Crystal record: AgTlSe2 (P3m1)

This crystal was built from AgInSe2 (P3m1; itself made from CdSe by substitution) by replacing In by Tl.

PBEsol: plane-wave DFT (VASP), gave the structure
MACE-MPA-0: machine-learned potential, relaxed for itself

Computing times, on virtual CPUs of a shared server
Method | k-points | One run
PBEsol (VASP) | 10×10×6 | 69 s on 1 CPU
r2SCAN (VASP) | 10×10×6 | 2.4 min on 2 CPUs
MACE-MPA-0 | n/a | under 1 s on 1 CPU
One run is the wall time to compute the 4-atom cell from scratch, at fixed geometry with those k-points, plus any analysis of its bands, orbitals and charges, which differs between methods.

The density of states is a broadened average over interpolated bands, and can be 20% or more from the value at the Fermi level itself. The Fermi velocity is from interpolated bands, which at times puts it 10 to 20% too low.

data_AgTlSe2
_symmetry_space_group_name_H-M 'P3m1'
_symmetry_Int_Tables_number 156
_cell_length_a 4.342
_cell_length_b 4.342
_cell_length_c 6.98
_cell_angle_alpha 90
_cell_angle_beta 90
_cell_angle_gamma 120
loop_
_atom_site_label
_atom_site_fract_x
_atom_site_fract_y
_atom_site_fract_z
Se1 0.3333 0.6667 0.8557
Se2 0 0 0.4002
Ag1 0.3333 0.6667 0.4717
Tl1 0 0 0.0241

Property | PBEsol | MACE-MPA-0
Formation energy (eV/atom) | −0.105 | −0.175
Volume per atom (Å³) | 28.50 | 30.28
Bulk modulus (GPa) | n/a | 38
Density of states at E_F (states/eV per atom) | 0.27 | n/a
Shear modulus (GPa) | n/a | 8
Debye temperature from elasticity (K) | n/a | 121
Highest phonon at Γ (cm⁻¹) | n/a | 154
Mean Fermi velocity (10⁵ m/s) | 2.6 | n/a

It has no band gap in PBEsol, and the states at the Fermi level are mainly Se p and Ag d.

At 0 K, local-orbital PBE in the program CP2K finds no imaginary vibration at the zone centre.